Relaxed structures: Mg2SnSiN4

One point defect at a time was put into Mg2SnSiN4: Mg vacancy (site 2 of 2); Si vacancy; Sn-on-Si antisite. The perfect cell has 40 atoms. Its lattice was held, and the atoms relaxed.

Mg2SnSiN4 (I-4), relaxed in PBE:
{"group": "I-4", "cell": {"a": 4.742, "c": 8.888}, "sites": [["Mg", "2a", 0, 0, 0], ["Mg", "2c", 0, 0.5, 0.25], ["N", "8g", 0.2182, 0.2804, 0.6377], ["Si", "2d", 0, 0.5, 0.75], ["Sn", "2b", 0, 0, 0.5]]}

A neutral Mg vacancy (site 2 of 2) in Mg2SnSiN4 (I-4), 40-atom cell, spin-polarized, relaxed in PBE:
{"group": "I-4", "cell": {"a": 10.604, "c": 8.888}, "sites": [["Mg", "2c", 0, 0.5, 0.25], ["Mg", "8g", 0.097, 0.1996, 0.7543], ["Mg", "8g", 0.1025, 0.703, 0.4988], ["N", "8g", 0.0318, 0.3462, 0.8894], ["N", "8g", 0.044, 0.8693, 0.6131], ["N", "8g", 0.0632, 0.8148, 0.1229], ["N", "8g", 0.0647, 0.3525, 0.3872], ["N", "8g", 0.23, 0.7418, 0.8859], ["Si", "2b", 0, 0, 0.5], ["Si", "8g", 0.1016, 0.6936, 0.9991], ["Sn", "2d", 0, 0.5, 0.75], ["Sn", "8g", 0.0998, 0.197, 0.2459]]}

A neutral Si vacancy in Mg2SnSiN4 (I-4), 40-atom cell, spin-polarized, relaxed in PBE:
{"group": "I-4", "cell": {"a": 10.604, "c": 8.888}, "sites": [["Mg", "2b", 0, 0, 0.5], ["Mg", "2d", 0, 0.5, 0.75], ["Mg", "8g", 0.0988, 0.6943, 0.9987], ["Mg", "8g", 0.1073, 0.2023, 0.2573], ["N", "8g", 0.0271, 0.3457, 0.3888], ["N", "8g", 0.0503, 0.8365, 0.1418], ["N", "8g", 0.0564, 0.8303, 0.6091], ["N", "8g", 0.0685, 0.3561, 0.8854], ["N", "8g", 0.2362, 0.7443, 0.3921], ["Si", "8g", 0.1035, 0.6994, 0.4999], ["Sn", "2c", 0, 0.5, 0.25], ["Sn", "8g", 0.099, 0.2027, 0.745]]}

A neutral Sn-on-Si antisite in Mg2SnSiN4 (I-4), 40-atom cell, relaxed in PBE:
{"group": "I-4", "cell": {"a": 10.604, "c": 8.888}, "sites": [["Mg", "2b", 0, 0, 0.5], ["Mg", "2d", 0, 0.5, 0.75], ["Mg", "8g", 0.0978, 0.697, 0.0007], ["Mg", "8g", 0.1017, 0.2041, 0.2594], ["N", "8g", 0.0288, 0.3474, 0.3919], ["N", "8g", 0.0492, 0.8499, 0.1332], ["N", "8g", 0.0562, 0.8304, 0.6094], ["N", "8g", 0.0682, 0.3546, 0.8836], ["N", "8g", 0.236, 0.7402, 0.3927], ["Si", "8g", 0.1026, 0.6977, 0.5016], ["Sn", "2a", 0, 0, 0], ["Sn", "2c", 0, 0.5, 0.25], ["Sn", "8g", 0.1028, 0.2041, 0.7403]]}
